SrAgCuZn (R3m)

This crystal was built from SrPdCuZn (R3m) by replacing Pd by Ag.

How was it computed?
r2SCAN: meta-GGA DFT, gave the structure
HSE06: hybrid DFT, relaxed for itself

Computing times, on virtual CPUs of a shared AMD EPYC server
Method | k-points | One run
r2SCAN | 11×11×11 | 2 min on 1 CPU
r2SCAN+D3(BJ)-ATM | 11×11×11 | 1.8 min on 1 CPU
HSE06 | 9×9×9 | 47 s on 8 CPUs
HSEsol | 9×9×9 | 44 s on 8 CPUs
One run is the wall time to compute the 4-atom cell from scratch, at fixed geometry with those k-points, plus any analysis of its bands, orbitals and charges, which differs between methods.

The plasma energy is the unscreened one, from the bands' slopes on the Fermi surface, which was sampled on a fine grid of its own, and not on the k-mesh. It is not the plasmon's energy, which is shifted by transitions between bands. Among metals that have been measured, Drude fits to optical data mostly come within 10% of such values for simple and noble metals. They are up to about 40% lower for transition metals and their compounds, and lower still for strongly correlated ones. The mean over directions is a root mean square, and can be far from the value in any one direction: here the values in the basal plane and along c differ by a factor of up to 2.1. The resistivity is only the part that phonons cause in a perfect, ordered crystal, by the Boltzmann equation with harmonic phonons and no thermal expansion. In tests, half of 74 compounds measured 1.1 to 2 times r2SCAN's value, or 1.2 to 2.1 times PBEsol's, in part from their defects. A quarter measured more, carbides often several times as much, and a few about a third less than was computed. The mean over directions is the inverse of the mean conductivity, and is near a polycrystal's value. HSE06 tends to make a metal's bands too wide and its moments too large, so a GGA is often nearer to measurement.

Where are the atoms?
The crystal is trigonal (R3m). Its primitive cell in fractional coordinates:
a, b, c = 4.402, 4.402, 5.924 Å; α, β, γ = 111.81°, 111.81°, 60°
Cu 0.1898 0.1898 0.5694
Zn 0.5087 0.5087 0.5261
Sr 0.9958 0.9958 0.9874
Ag 0.8002 0.8002 0.4005

What does the calculation predict?
Property | r2SCAN | HSE06
Formation energy (eV/atom) | −0.166 | −0.162
Volume per atom (Å³) | 22.45 | 23.41
Resistivity from phonons at 300 K (mean over directions), in μΩ cm | 11.9 | n/a
Drude plasma energy (mean over directions), in eV | 6.05 | n/a

It has no band gap in r2SCAN. It has none in HSE06 or HSEsol either.

What is known of its stability?
At 0 K, r2SCAN finds no imaginary vibration in a supercell of 256 atoms.